Relaxed structures: VW2Si6

In VW2Si6, one V atom in 4 was replaced by Mn, Nb or Ta. All runs used one cell of 36 atoms, in which the atoms and the lattice relaxed.

VW2Si6 (I4/mmm), relaxed in r2SCAN+rVV10:
{"group": "I4/mmm", "cell": {"a": 3.176, "c": 23.331}, "sites": [["Si", "4e", 0, 0, 0.1088], ["Si", "4e", 0, 0, 0.2215], ["Si", "4e", 0, 0, 0.4471], ["V", "2a", 0, 0, 0], ["W", "4e", 0, 0, 0.3338]]}

VW2Si6 (I4/mmm), relaxed in HSE06:
{"group": "I4/mmm", "cell": {"a": 3.174, "c": 23.333}, "sites": [["Si", "4e", 0, 0, 0.1088], ["Si", "4e", 0, 0, 0.2214], ["Si", "4e", 0, 0, 0.4474], ["V", "2a", 0, 0, 0], ["W", "4e", 0, 0, 0.3338]]}

VW2Si6 (I4/mmm), relaxed in HSE12:
{"group": "I4/mmm", "cell": {"a": 3.168, "c": 23.29}, "sites": [["Si", "4e", 0, 0, 0.1088], ["Si", "4e", 0, 0, 0.2214], ["Si", "4e", 0, 0, 0.4474], ["V", "2a", 0, 0, 0], ["W", "4e", 0, 0, 0.3338]]}

Mn substituting for V in VW2Si6 (I4/mmm), 1 in 4, relaxed in r2SCAN:
{"group": "C2/m", "cell": {"a": 8.986, "b": 8.984, "c": 11.835, "beta": 100.94}, "sites": [["Mn", "2a", 0, 0, 0], ["Si", "4i", 0.0541, 0, 0.2168], ["Si", "4i", 0.0543, 0.5, 0.217], ["Si", "4i", 0.1105, 0.5, 0.4423], ["Si", "4i", 0.1109, 0, 0.4432], ["Si", "4i", 0.2225, 0, 0.8949], ["Si", "4i", 0.225, 0.5, 0.8949], ["Si", "8j", 0.0263, 0.2488, 0.1051], ["Si", "8j", 0.1393, 0.2501, 0.5573], ["Si", "8j", 0.1959, 0.2499, 0.7835], ["V", "2b", 0, 0.5, 0], ["V", "4e", 0.25, 0.25, 0], ["W", "4i", 0.1664, 0, 0.6685], ["W", "4i", 0.1679, 0.5, 0.6685], ["W", "8j", 0.0829, 0.2492, 0.3315]]}

Mn substituting for V in VW2Si6 (I4/mmm), 1 in 4, relaxed in PBEsol:
{"group": "C2/m", "cell": {"a": 8.965, "b": 8.962, "c": 11.848, "beta": 100.9}, "sites": [["Mn", "2a", 0, 0, 0], ["Si", "4i", 0.0541, 0, 0.2166], ["Si", "4i", 0.0543, 0.5, 0.2168], ["Si", "4i", 0.1105, 0.5, 0.4424], ["Si", "4i", 0.1109, 0, 0.4433], ["Si", "4i", 0.2227, 0, 0.8949], ["Si", "4i", 0.2248, 0.5, 0.8949], ["Si", "8j", 0.0263, 0.249, 0.1051], ["Si", "8j", 0.1393, 0.2501, 0.5572], ["Si", "8j", 0.1959, 0.2499, 0.7837], ["V", "2b", 0, 0.5, 0], ["V", "4e", 0.25, 0.25, 0], ["W", "4i", 0.1664, 0, 0.6686], ["W", "4i", 0.1679, 0.5, 0.6686], ["W", "8j", 0.0829, 0.2492, 0.3315]]}

Mn substituting for V in VW2Si6 (I4/mmm), 1 in 4, relaxed in r2SCAN+rVV10:
{"group": "C2/m", "cell": {"a": 8.97, "b": 8.968, "c": 11.822, "beta": 100.93}, "sites": [["Mn", "2a", 0, 0, 0], ["Si", "4i", 0.0541, 0, 0.2168], ["Si", "4i", 0.0543, 0.5, 0.217], ["Si", "4i", 0.1105, 0.5, 0.4423], ["Si", "4i", 0.1109, 0, 0.4433], ["Si", "4i", 0.2225, 0, 0.8949], ["Si", "4i", 0.225, 0.5, 0.8949], ["Si", "8j", 0.0263, 0.2488, 0.1051], ["Si", "8j", 0.1393, 0.2501, 0.5573], ["Si", "8j", 0.1959, 0.2499, 0.7835], ["V", "2b", 0, 0.5, 0], ["V", "4e", 0.25, 0.25, 0], ["W", "4i", 0.1664, 0, 0.6685], ["W", "4i", 0.1679, 0.5, 0.6685], ["W", "8j", 0.0829, 0.2492, 0.3315]]}

Mn substituting for V in VW2Si6 (I4/mmm), 1 in 4, relaxed in HSE06:
{"group": "C2/m", "cell": {"a": 8.964, "b": 8.964, "c": 11.82, "beta": 100.93}, "sites": [["Mn", "2a", 0, 0, 0], ["Si", "4i", 0.0542, 0, 0.217], ["Si", "4i", 0.0543, 0.5, 0.2168], ["Si", "4i", 0.1104, 0.5, 0.4419], ["Si", "4i", 0.1108, 0, 0.4431], ["Si", "4i", 0.223, 0, 0.8956], ["Si", "4i", 0.2249, 0.5, 0.8956], ["Si", "8j", 0.0261, 0.2491, 0.1044], ["Si", "8j", 0.1394, 0.2501, 0.5576], ["Si", "8j", 0.1959, 0.2499, 0.7836], ["V", "2b", 0, 0.5, 0], ["V", "4e", 0.25, 0.25, 0], ["W", "4i", 0.1664, 0, 0.6687], ["W", "4i", 0.168, 0.5, 0.6686], ["W", "8j", 0.0828, 0.2492, 0.3314]]}

Mn substituting for V in VW2Si6 (I4/mmm), 1 in 4, relaxed in HSE12:
{"group": "C2/m", "cell": {"a": 8.947, "b": 8.946, "c": 11.797, "beta": 100.93}, "sites": [["Mn", "2a", 0, 0, 0], ["Si", "4i", 0.0542, 0, 0.2171], ["Si", "4i", 0.0543, 0.5, 0.2168], ["Si", "4i", 0.1104, 0.5, 0.4419], ["Si", "4i", 0.1108, 0, 0.443], ["Si", "4i", 0.2232, 0, 0.8958], ["Si", "4i", 0.2249, 0.5, 0.8958], ["Si", "8j", 0.026, 0.2492, 0.1042], ["Si", "8j", 0.1394, 0.2501, 0.5577], ["Si", "8j", 0.1959, 0.2499, 0.7838], ["V", "2b", 0, 0.5, 0], ["V", "4e", 0.25, 0.25, 0], ["W", "4i", 0.1664, 0, 0.6687], ["W", "4i", 0.168, 0.5, 0.6687], ["W", "8j", 0.0828, 0.2491, 0.3313]]}

Nb substituting for V in VW2Si6 (I4/mmm), 1 in 4, relaxed in r2SCAN:
{"group": "C2/m", "cell": {"a": 9.034, "b": 9.034, "c": 11.955, "beta": 100.89}, "sites": [["Nb", "2a", 0, 0, 0], ["Si", "4i", 0.055, 0.5, 0.2201], ["Si", "4i", 0.0556, 0, 0.2223], ["Si", "4i", 0.1108, 0, 0.4434], ["Si", "4i", 0.111, 0.5, 0.4437], ["Si", "4i", 0.2175, 0.5, 0.8924], ["Si", "4i", 0.2287, 0, 0.8924], ["Si", "8j", 0.0269, 0.2556, 0.1076], ["Si", "8j", 0.1392, 0.2499, 0.5568], ["Si", "8j", 0.1952, 0.25, 0.7809], ["V", "2b", 0, 0.5, 0], ["V", "4e", 0.25, 0.25, 0], ["W", "4i", 0.1661, 0.5, 0.6664], ["W", "4i", 0.1671, 0, 0.6665], ["W", "8j", 0.0834, 0.2505, 0.3336]]}

Nb substituting for V in VW2Si6 (I4/mmm), 1 in 4, relaxed in PBEsol:
{"group": "C2/m", "cell": {"a": 9.008, "b": 9.008, "c": 11.966, "beta": 100.85}, "sites": [["Nb", "2a", 0, 0, 0], ["Si", "4i", 0.0549, 0.5, 0.2198], ["Si", "4i", 0.0555, 0, 0.2217], ["Si", "4i", 0.1108, 0, 0.4435], ["Si", "4i", 0.111, 0.5, 0.4438], ["Si", "4i", 0.218, 0.5, 0.8925], ["Si", "4i", 0.2283, 0, 0.8924], ["Si", "8j", 0.0269, 0.2552, 0.1076], ["Si", "8j", 0.1392, 0.2499, 0.5568], ["Si", "8j", 0.1953, 0.25, 0.7812], ["V", "2b", 0, 0.5, 0], ["V", "4e", 0.25, 0.25, 0], ["W", "4i", 0.1661, 0.5, 0.6665], ["W", "4i", 0.1671, 0, 0.6666], ["W", "8j", 0.0834, 0.2505, 0.3335]]}

Nb substituting for V in VW2Si6 (I4/mmm), 1 in 4, relaxed in r2SCAN+rVV10:
{"group": "C2/m", "cell": {"a": 9.017, "b": 9.017, "c": 11.941, "beta": 100.89}, "sites": [["Nb", "2a", 0, 0, 0], ["Si", "4i", 0.055, 0.5, 0.2201], ["Si", "4i", 0.0556, 0, 0.2222], ["Si", "4i", 0.1108, 0, 0.4434], ["Si", "4i", 0.111, 0.5, 0.4437], ["Si", "4i", 0.2175, 0.5, 0.8924], ["Si", "4i", 0.2287, 0, 0.8923], ["Si", "8j", 0.0269, 0.2556, 0.1077], ["Si", "8j", 0.1392, 0.2499, 0.5568], ["Si", "8j", 0.1952, 0.2501, 0.7809], ["V", "2b", 0, 0.5, 0], ["V", "4e", 0.25, 0.25, 0], ["W", "4i", 0.1661, 0.5, 0.6664], ["W", "4i", 0.1671, 0, 0.6665], ["W", "8j", 0.0834, 0.2505, 0.3336]]}

Nb substituting for V in VW2Si6 (I4/mmm), 1 in 4, relaxed in HSE06:
{"group": "C2/m", "cell": {"a": 9.012, "b": 9.012, "c": 11.945, "beta": 100.88}, "sites": [["Nb", "2a", 0, 0, 0], ["Si", "4i", 0.055, 0.5, 0.2204], ["Si", "4i", 0.0557, 0, 0.2224], ["Si", "4i", 0.1107, 0, 0.4431], ["Si", "4i", 0.111, 0.5, 0.4436], ["Si", "4i", 0.217, 0.5, 0.8929], ["Si", "4i", 0.2294, 0, 0.8929], ["Si", "8j", 0.0268, 0.2562, 0.1071], ["Si", "8j", 0.1392, 0.2499, 0.557], ["Si", "8j", 0.1952, 0.2501, 0.7807], ["V", "2b", 0, 0.5, 0], ["V", "4e", 0.25, 0.25, 0], ["W", "4i", 0.1661, 0.5, 0.6665], ["W", "4i", 0.1672, 0, 0.6666], ["W", "8j", 0.0834, 0.2506, 0.3335]]}

Nb substituting for V in VW2Si6 (I4/mmm), 1 in 4, relaxed in HSE12:
{"group": "C2/m", "cell": {"a": 8.994, "b": 8.994, "c": 11.925, "beta": 100.87}, "sites": [["Nb", "2a", 0, 0, 0], ["Si", "4i", 0.0551, 0.5, 0.2205], ["Si", "4i", 0.0557, 0, 0.2226], ["Si", "4i", 0.1107, 0, 0.4431], ["Si", "4i", 0.111, 0.5, 0.4436], ["Si", "4i", 0.2165, 0.5, 0.893], ["Si", "4i", 0.2299, 0, 0.893], ["Si", "8j", 0.0268, 0.2567, 0.107], ["Si", "8j", 0.1392, 0.2499, 0.557], ["Si", "8j", 0.1951, 0.25, 0.7805], ["V", "2b", 0, 0.5, 0], ["V", "4e", 0.25, 0.25, 0], ["W", "4i", 0.166, 0.5, 0.6666], ["W", "4i", 0.1672, 0, 0.6666], ["W", "8j", 0.0834, 0.2506, 0.3335]]}

Ta substituting for V in VW2Si6 (I4/mmm), 1 in 4, relaxed in r2SCAN:
{"group": "C2/m", "cell": {"a": 9.033, "b": 9.033, "c": 11.951, "beta": 100.9}, "sites": [["Si", "4i", 0.055, 0.5, 0.2202], ["Si", "4i", 0.0556, 0, 0.2222], ["Si", "4i", 0.1108, 0, 0.4434], ["Si", "4i", 0.111, 0.5, 0.4437], ["Si", "4i", 0.2173, 0.5, 0.8924], ["Si", "4i", 0.2289, 0, 0.8924], ["Si", "8j", 0.0269, 0.2559, 0.1076], ["Si", "8j", 0.1392, 0.2499, 0.5569], ["Si", "8j", 0.1952, 0.2501, 0.7808], ["Ta", "2a", 0, 0, 0], ["V", "2b", 0, 0.5, 0], ["V", "4e", 0.25, 0.25, 0], ["W", "4i", 0.1661, 0.5, 0.6665], ["W", "4i", 0.1672, 0, 0.6665], ["W", "8j", 0.0834, 0.2505, 0.3335]]}

Ta substituting for V in VW2Si6 (I4/mmm), 1 in 4, relaxed in PBEsol:
{"group": "C2/m", "cell": {"a": 9.009, "b": 9.008, "c": 11.963, "beta": 100.86}, "sites": [["Si", "4i", 0.055, 0.5, 0.22], ["Si", "4i", 0.0555, 0, 0.2218], ["Si", "4i", 0.1108, 0, 0.4435], ["Si", "4i", 0.111, 0.5, 0.4438], ["Si", "4i", 0.2176, 0.5, 0.8925], ["Si", "4i", 0.2287, 0, 0.8924], ["Si", "8j", 0.0269, 0.2556, 0.1076], ["Si", "8j", 0.1392, 0.2499, 0.5568], ["Si", "8j", 0.1953, 0.2501, 0.7812], ["Ta", "2a", 0, 0, 0], ["V", "2b", 0, 0.5, 0], ["V", "4e", 0.25, 0.25, 0], ["W", "4i", 0.1661, 0.5, 0.6666], ["W", "4i", 0.1672, 0, 0.6666], ["W", "8j", 0.0834, 0.2505, 0.3335]]}

Ta substituting for V in VW2Si6 (I4/mmm), 1 in 4, relaxed in r2SCAN+rVV10:
{"group": "C2/m", "cell": {"a": 9.016, "b": 9.016, "c": 11.937, "beta": 100.89}, "sites": [["Si", "4i", 0.055, 0.5, 0.2201], ["Si", "4i", 0.0556, 0, 0.2221], ["Si", "4i", 0.1108, 0, 0.4434], ["Si", "4i", 0.111, 0.5, 0.4438], ["Si", "4i", 0.2173, 0.5, 0.8924], ["Si", "4i", 0.2289, 0, 0.8924], ["Si", "8j", 0.0269, 0.2558, 0.1076], ["Si", "8j", 0.1392, 0.2499, 0.5568], ["Si", "8j", 0.1952, 0.2501, 0.7809], ["Ta", "2a", 0, 0, 0], ["V", "2b", 0, 0.5, 0], ["V", "4e", 0.25, 0.25, 0], ["W", "4i", 0.1661, 0.5, 0.6665], ["W", "4i", 0.1672, 0, 0.6666], ["W", "8j", 0.0834, 0.2505, 0.3335]]}

Ta substituting for V in VW2Si6 (I4/mmm), 1 in 4, relaxed in HSE06:
{"group": "C2/m", "cell": {"a": 9.013, "b": 9.013, "c": 11.944, "beta": 100.88}, "sites": [["Si", "4i", 0.0551, 0.5, 0.2206], ["Si", "4i", 0.0557, 0, 0.2226], ["Si", "4i", 0.1107, 0, 0.4432], ["Si", "4i", 0.111, 0.5, 0.4437], ["Si", "4i", 0.2164, 0.5, 0.8929], ["Si", "4i", 0.23, 0, 0.8929], ["Si", "8j", 0.0268, 0.2568, 0.1071], ["Si", "8j", 0.1393, 0.2499, 0.557], ["Si", "8j", 0.1951, 0.25, 0.7805], ["Ta", "2a", 0, 0, 0], ["V", "2b", 0, 0.5, 0], ["V", "4e", 0.25, 0.25, 0], ["W", "4i", 0.166, 0.5, 0.6666], ["W", "4i", 0.1672, 0, 0.6666], ["W", "8j", 0.0834, 0.2506, 0.3335]]}

Ta substituting for V in VW2Si6 (I4/mmm), 1 in 4, relaxed in HSE12:
{"group": "C2/m", "cell": {"a": 8.995, "b": 8.995, "c": 11.924, "beta": 100.88}, "sites": [["Si", "4i", 0.0552, 0.5, 0.2207], ["Si", "4i", 0.0557, 0, 0.2229], ["Si", "4i", 0.1107, 0, 0.4431], ["Si", "4i", 0.111, 0.5, 0.4437], ["Si", "4i", 0.2159, 0.5, 0.8929], ["Si", "4i", 0.2306, 0, 0.893], ["Si", "8j", 0.0268, 0.2574, 0.107], ["Si", "8j", 0.1393, 0.2499, 0.557], ["Si", "8j", 0.1951, 0.25, 0.7804], ["Ta", "2a", 0, 0, 0], ["V", "2b", 0, 0.5, 0], ["V", "4e", 0.25, 0.25, 0], ["W", "4i", 0.166, 0.5, 0.6666], ["W", "4i", 0.1673, 0, 0.6666], ["W", "8j", 0.0834, 0.2506, 0.3334]]}
